Crystal record: YScAuGa (F-43m)

This crystal was derived from LuScAuGa (F-43m; itself made from Sc2AuAg by substitution) by replacing Lu by Y.

The geometry is from PBEsol (VASP, 500 eV cutoff) under symmetry constraints. Single-point runs followed with r2SCAN (VASP). Values from the machine-learned potential PET-OMat-S follow a separate relaxation.

Computing times, on virtual CPUs of a shared server
Method | k-points | One run
PBEsol (VASP) | 9×9×9 | 33 s on 1 CPU
r2SCAN (VASP) | 9×9×9 | 3.3 min on 1 CPU
PET-OMat-S | n/a | under 1 s on 1 CPU
One run is the wall time to compute the 4-atom cell from scratch, at fixed geometry with those k-points, plus any analysis of its bands, orbitals and charges, which differs between methods.

A machine-learned potential finds that this structure, once disturbed, distorts and gains at least 18 meV per atom. The density of states is a broadened average over interpolated bands, and can be 20% or more from the value at the Fermi level itself. The Fermi velocity is from interpolated bands, which at times puts it 10 to 20% too low.

data_YScAuGa
_symmetry_space_group_name_H-M 'F-43m'
_symmetry_Int_Tables_number 216
_cell_length_a 6.915
_cell_length_b 6.915
_cell_length_c 6.915
_cell_angle_alpha 90
_cell_angle_beta 90
_cell_angle_gamma 90
loop_
_atom_site_label
_atom_site_fract_x
_atom_site_fract_y
_atom_site_fract_z
Sc1 0.25 0.25 0.75
Ga1 0 0 0.5
Y1 0.25 0.25 0.25
Au1 0 0 0

At 0 K, PET-OMat-S finds it unstable, with imaginary vibration in a supercell of 32 atoms (down to 40i cm⁻¹).

Property | PBEsol | PET-OMat-S | r2SCAN
Formation energy (eV/atom) | −0.711 | −0.695 | n/a
Volume per atom (Å³) | 20.67 | 21.65 | n/a
Bulk modulus (GPa) | n/a | 79 | n/a
Density of states at E_F (states/eV per atom) | 0.78 | n/a | 0.54
Mean Fermi velocity (10⁵ m/s) | 3.3 | n/a | 4.6

It has no band gap in PBEsol, and the states at the Fermi level are mainly Sc d and Y d.